Relaxed structures: Ga6P3AsSb2

In Ga6P3AsSb2, one P atom in 6 (site 2 of 3) was replaced by Si or S. All runs used one cell of 24 atoms, in which the atoms and the lattice relaxed.

Si substituting for P (site 2 of 3) in Ga6P3AsSb2 (Pm), 1 in 6, relaxed in PBEsol (VASP):
24
Lattice="0 -7.9265 0 7.0585 -3.9633 -0.022 -0.0311 3.9633 9.9407" pbc="T T T"
Ga 3.687 -9.906 0.034
Ga 3.687 -5.947 0.034
Ga 6.891 -7.927 0.2
Ga 6.834 -3.963 0.199
P 3.599 -5.956 2.391
P 3.599 -1.971 2.391
P 7.018 -7.927 2.546
Si 7.046 -3.963 2.544
Ga 2.361 -7.926 2.993
Ga 2.377 -3.963 3.04
Ga 5.863 -5.922 3.268
Ga 5.863 -2.004 3.268
Sb 2.419 0 5.633
Sb 2.392 -3.963 5.681
As 5.787 -5.965 5.773
As 5.787 -1.962 5.773
Ga 1.004 -1.957 6.564
Ga 1.004 1.957 6.564
Ga 4.782 -3.963 6.764
Ga 4.754 0 6.791
Sb 1.159 -1.998 9.145
P 4.685 0 9.142
Sb 1.159 1.998 9.145
P 4.72 -3.963 9.153

S substituting for P (site 2 of 3) in Ga6P3AsSb2 (Pm), 1 in 6, relaxed in PBEsol (VASP):
24
Lattice="0 -8.1224 0 7.0431 -4.0612 0.0034 0.005 4.0612 9.8129" pbc="T T T"
Ga 6.907 -4.061 0.149
Ga 6.873 -8.122 0.166
P 3.576 -6.094 2.353
P 3.576 -2.029 2.353
P 6.994 -8.122 2.516
S 6.985 -4.061 2.531
Ga 2.477 -8.122 3.04
Ga 2.371 -4.061 2.987
Ga 5.788 -10.07 3.274
Ga 5.788 -6.174 3.274
Sb 2.391 -4.061 5.611
As 5.82 -6.092 5.739
As 5.82 -2.031 5.739
Sb 2.387 0 5.651
Ga 1.068 -2.044 6.483
Ga 1.068 2.044 6.483
Ga 4.78 -4.061 6.659
Ga 4.793 0 6.687
P 4.726 -4.061 9.036
Sb 1.177 -2.019 9.089
P 4.733 0 9.082
Sb 1.177 2.019 9.089
Ga 3.697 -6.083 9.812
Ga 3.697 -2.04 9.812
